Relaxed structures: Zr2TaRh

Films of Zr2TaRh with (110) faces were cut to different thicknesses. Each has the bulk's composition, and bare surfaces. The in-plane lattice was held at the bulk's, and all atoms relaxed.

Zr2TaRh (P4/mmm), relaxed in PBEsol:
{"group": "P4/mmm", "cell": {"a": 3.277, "c": 6.848}, "sites": [["Rh", "1d", 0.5, 0.5, 0.5], ["Ta", "1c", 0.5, 0.5, 0], ["Zr", "2g", 0, 0, 0.2638]]}

Zr2TaRh (P4/mmm), relaxed in r2SCAN+rVV10:
{"group": "P4/mmm", "cell": {"a": 3.287, "c": 6.948}, "sites": [["Rh", "1d", 0.5, 0.5, 0.5], ["Ta", "1c", 0.5, 0.5, 0], ["Zr", "2g", 0, 0, 0.2652]]}

The (110) surface of Zr2TaRh (P4/mmm), 4.6 Å film, relaxed in r2SCAN:
8
Lattice="6.9755 0 0 0 4.6612 0 0 0 15.3204" pbc="T T F"
Zr 1.917 2.331 6.394
Zr 5.058 2.331 6.394
Rh 3.488 0 6.777
Ta 0 0 6.925
Ta 0 2.331 8.395
Rh 3.488 2.331 8.543
Zr 1.917 0 8.927
Zr 5.058 0 8.927

The (110) surface of Zr2TaRh (P4/mmm), 4.6 Å film, relaxed in PBEsol:
8
Lattice="6.8484 0 0 0 4.6345 0 0 0 15.3204" pbc="T T F"
Zr 1.867 2.317 6.394
Zr 4.981 2.317 6.394
Rh 3.424 0 6.786
Ta 0 0 6.917
Ta 0 2.317 8.403
Rh 3.424 2.317 8.534
Zr 1.867 0 8.926
Zr 4.981 0 8.926

The (110) surface of Zr2TaRh (P4/mmm), 4.6 Å film, relaxed in r2SCAN+rVV10:
8
Lattice="6.9477 0 0 0 4.648 0 0 0 15.3204" pbc="T T F"
Zr 1.909 2.324 6.387
Zr 5.039 2.324 6.387
Rh 3.474 0 6.779
Ta 0 0 6.921
Ta 0 2.324 8.399
Rh 3.474 2.324 8.542
Zr 1.909 0 8.933
Zr 5.039 0 8.933

The (110) surface of Zr2TaRh (P4/mmm), 7.0 Å film, relaxed in r2SCAN:
12
Lattice="6.9755 0 0 0 4.6612 0 0 0 17.6407" pbc="T T F"
Zr 1.828 2.331 6.439
Zr 5.147 2.331 6.439
Rh 3.488 0 6.622
Ta 0 0 6.938
Zr 2.012 0 8.82
Zr 4.964 0 8.82
Ta 0 2.331 8.82
Rh 3.488 2.331 8.82
Ta 0 0 10.703
Rh 3.488 0 11.019
Zr 1.828 2.331 11.202
Zr 5.147 2.331 11.202

The (110) surface of Zr2TaRh (P4/mmm), 7.0 Å film, relaxed in PBEsol:
12
Lattice="6.8484 0 0 0 4.6345 0 0 0 17.6407" pbc="T T F"
Zr 1.789 2.317 6.46
Zr 5.059 2.317 6.46
Rh 3.424 0 6.694
Ta 0 0 6.802
Zr 1.882 0 8.82
Zr 4.966 0 8.82
Ta 0 2.317 8.82
Rh 3.424 2.317 8.82
Ta 0 0 10.839
Rh 3.424 0 10.947
Zr 1.789 2.317 11.18
Zr 5.059 2.317 11.18

The (110) surface of Zr2TaRh (P4/mmm), 7.0 Å film, relaxed in r2SCAN+rVV10:
12
Lattice="6.9477 0 0 0 4.648 0 0 0 17.6407" pbc="T T F"
Zr 1.821 2.324 6.432
Zr 5.127 2.324 6.432
Rh 3.474 0 6.633
Ta 0 0 6.924
Zr 1.993 0 8.82
Zr 4.955 0 8.82
Ta 0 2.324 8.82
Rh 3.474 2.324 8.82
Ta 0 0 10.716
Rh 3.474 0 11.007
Zr 1.821 2.324 11.208
Zr 5.127 2.324 11.208

The (110) surface of Zr2TaRh (P4/mmm), 9.3 Å film, relaxed in r2SCAN:
16
Lattice="6.9755 0 0 0 4.6612 0 0 0 19.9611" pbc="T T F"
Zr 1.877 2.331 6.421
Zr 5.099 2.331 6.421
Rh 3.488 0 6.686
Ta 0 0 6.85
Ta 0 2.331 8.7
Rh 3.488 2.331 8.722
Zr 1.88 0 8.858
Zr 5.096 0 8.858
Zr 1.88 2.331 11.103
Zr 5.096 2.331 11.103
Rh 3.488 0 11.239
Ta 0 0 11.261
Ta 0 2.331 13.112
Rh 3.488 2.331 13.275
Zr 1.877 0 13.541
Zr 5.099 0 13.541

The (110) surface of Zr2TaRh (P4/mmm), 9.3 Å film, relaxed in PBEsol:
16
Lattice="6.8484 0 0 0 4.6345 0 0 0 19.9611" pbc="T T F"
Zr 1.831 2.317 6.442
Zr 5.018 2.317 6.442
Rh 3.424 0 6.707
Ta 0 0 6.852
Ta 0 2.317 8.706
Rh 3.424 2.317 8.717
Zr 1.839 0 8.87
Zr 5.009 0 8.87
Zr 1.839 2.317 11.091
Zr 5.009 2.317 11.091
Rh 3.424 0 11.244
Ta 0 0 11.255
Ta 0 2.317 13.109
Rh 3.424 2.317 13.254
Zr 1.831 0 13.519
Zr 5.018 0 13.519

The (110) surface of Zr2TaRh (P4/mmm), 9.3 Å film, relaxed in r2SCAN+rVV10:
16
Lattice="6.9477 0 0 0 4.648 0 0 0 19.9611" pbc="T T F"
Zr 1.867 2.324 6.42
Zr 5.081 2.324 6.42
Rh 3.474 0 6.695
Ta 0 0 6.853
Ta 0 2.324 8.705
Rh 3.474 2.324 8.73
Zr 1.872 0 8.862
Zr 5.076 0 8.862
Zr 1.872 2.324 11.099
Zr 5.076 2.324 11.099
Rh 3.474 0 11.231
Ta 0 0 11.256
Ta 0 2.324 13.108
Rh 3.474 2.324 13.266
Zr 1.867 0 13.541
Zr 5.081 0 13.541
